Tetragonal La2Rh4CoBi3 from first principles

This crystal was built from La2Rh4NiAs3 (P-4m2) by replacing Ni by Fe, then replacing As by Bi, then replacing Fe by Co.

Structure relaxed by r2SCAN in our DFT code. Relaxed separately: the hybrid HSE06 (our DFT code) and PBEsol (our DFT code).

Computing times, on virtual CPUs of a shared AMD EPYC server
Method | k-points | One run
r2SCAN (our DFT code) | 7×7×3 | 73 s on 2 CPUs
PBEsol (our DFT code) | 7×7×3 | 86 s on 1 CPU
r2SCAN (our DFT code, second run) | 7×7×3 | 2.1 min on 1 CPU
r2SCAN+SOC (VASP) | 7×7×3 | not given
HISS (our DFT code) | 7×7×3 | 1.8 min on 12 CPUs
HSE06 (our DFT code) | 7×7×3 | 2.4 min on 12 CPUs
One run is the wall time to compute the 10-atom cell from scratch, at fixed geometry with those k-points, plus any analysis of its bands, orbitals and charges, which differs between methods.

r2SCAN tends to overstate a metal's moments. HSE06 tends to make a metal's bands too wide and its moments too large, so a GGA is often nearer to measurement. The density of states is a broadened average over interpolated bands, and can be 20% or more from the value at the Fermi level itself. Bulk La2Rh4CoBi3 was computed with parallel spins. At its relaxed geometry under PBEsol, the lower of two antiparallel starts ends within 15 meV per magnetic atom, so the true order is left open.

Formation energy (eV/atom): r2SCAN gives −0.501, HSE06 gives −0.704, PBEsol gives −0.382
Spin moment per atom (μB): r2SCAN gives 0.25, HSE06 gives 0.24, PBEsol gives 0.22
Volume per atom (Å³): r2SCAN gives 22.03, HSE06 gives 21.75, PBEsol gives 21.34
Bulk modulus (GPa): r2SCAN gives 111, PBEsol gives 119
Density of states at E_F (states/eV per atom): r2SCAN gives 0.60, HSE06 gives 0.38, PBEsol gives 0.82
Shear modulus (GPa): r2SCAN gives 27, PBEsol gives 28

It has no band gap in r2SCAN. It has none in HISS or HSE06 either.

At 0 K, PBEsol finds no imaginary vibration at the zone centre.

data_La2Rh4CoBi3
_symmetry_space_group_name_H-M 'P-4m2'
_symmetry_Int_Tables_number 115
_cell_length_a 4.473
_cell_length_b 4.473
_cell_length_c 11.006
_cell_angle_alpha 90
_cell_angle_beta 90
_cell_angle_gamma 90
loop_
_atom_site_label
_atom_site_fract_x
_atom_site_fract_y
_atom_site_fract_z
Co1 0 0 0
Bi1 0.5 0.5 0
Bi2 0.5 0 0.3633
Rh1 0.5 0.5 0.5
Rh2 0 0 0.5
Rh3 0.5 0 0.1234
La1 0 0.5 0.2363